Relaxed structures: TiNbCN

In TiNbCN, every Ti atom was replaced by Si, Cr or Hf. Each began in the structure of TiNbCN, and the atoms and the lattice relaxed within its symmetry.

TiNbCN (P4/mmm), relaxed in PBE (Quantum ESPRESSO):
{"group": "P4/mmm", "cell": {"a": 3.101, "c": 4.365}, "sites": [["C", "1b", 0, 0, 0.5], ["N", "1c", 0.5, 0.5, 0], ["Nb", "1d", 0.5, 0.5, 0.5], ["Ti", "1a", 0, 0, 0]]}

TiNbCN (P4/mmm), relaxed in PBE+rVV10L (VASP):
{"group": "P4/mmm", "cell": {"a": 3.105, "c": 4.379}, "sites": [["C", "1b", 0, 0, 0.5], ["N", "1c", 0.5, 0.5, 0], ["Nb", "1d", 0.5, 0.5, 0.5], ["Ti", "1a", 0, 0, 0]]}

TiNbCN (P4/mmm), relaxed in SCAN (VASP):
{"group": "P4/mmm", "cell": {"a": 3.093, "c": 4.354}, "sites": [["C", "1b", 0, 0, 0.5], ["N", "1c", 0.5, 0.5, 0], ["Nb", "1d", 0.5, 0.5, 0.5], ["Ti", "1a", 0, 0, 0]]}

HfNbCN (P4/mmm), relaxed in PBE (Quantum ESPRESSO):
{"group": "P4/mmm", "cell": {"a": 3.182, "c": 4.553}, "sites": [["C", "1b", 0, 0, 0.5], ["Hf", "1a", 0, 0, 0], ["N", "1c", 0.5, 0.5, 0], ["Nb", "1d", 0.5, 0.5, 0.5]]}

HfNbCN (P4/mmm), relaxed in PBE+rVV10L (VASP):
{"group": "P4/mmm", "cell": {"a": 3.181, "c": 4.557}, "sites": [["C", "1b", 0, 0, 0.5], ["Hf", "1a", 0, 0, 0], ["N", "1c", 0.5, 0.5, 0], ["Nb", "1d", 0.5, 0.5, 0.5]]}

HfNbCN (P4/mmm), relaxed in SCAN (VASP):
{"group": "P4/mmm", "cell": {"a": 3.163, "c": 4.522}, "sites": [["C", "1b", 0, 0, 0.5], ["Hf", "1a", 0, 0, 0], ["N", "1c", 0.5, 0.5, 0], ["Nb", "1d", 0.5, 0.5, 0.5]]}

CrNbCN (P4/mmm), held on the lattice of TiNbCN, spin-polarized, relaxed in PBE (Quantum ESPRESSO):
{"group": "P4/mmm", "cell": {"a": 3.101, "c": 4.365}, "sites": [["C", "1b", 0, 0, 0.5], ["Cr", "1a", 0, 0, 0], ["N", "1c", 0.5, 0.5, 0], ["Nb", "1d", 0.5, 0.5, 0.5]]}
